Relaxed structures: YTaO4

In YTaO4, every Y atom was replaced by Sc or V. Each began in the structure of YTaO4, and the atoms and the lattice relaxed within its symmetry.

ScTaO4 (I-4m2), relaxed in PBEsol (VASP):
{"group": "I-4m2", "cell": {"a": 3.925, "c": 10.22}, "sites": [["O", "4e", 0, 0, 0.1931], ["O", "4f", 0, 0.5, 0.0316], ["Sc", "2c", 0, 0.5, 0.25], ["Ta", "2a", 0, 0, 0]]}

ScTaO4 (I-4m2), held on the lattice of YTaO4, relaxed in PBEsol (VASP):
{"group": "I-4m2", "cell": {"a": 3.987, "c": 11.012}, "sites": [["O", "4e", 0, 0, 0.1834], ["O", "4f", 0, 0.5, 0.0333], ["Sc", "2c", 0, 0.5, 0.25], ["Ta", "2a", 0, 0, 0]]}
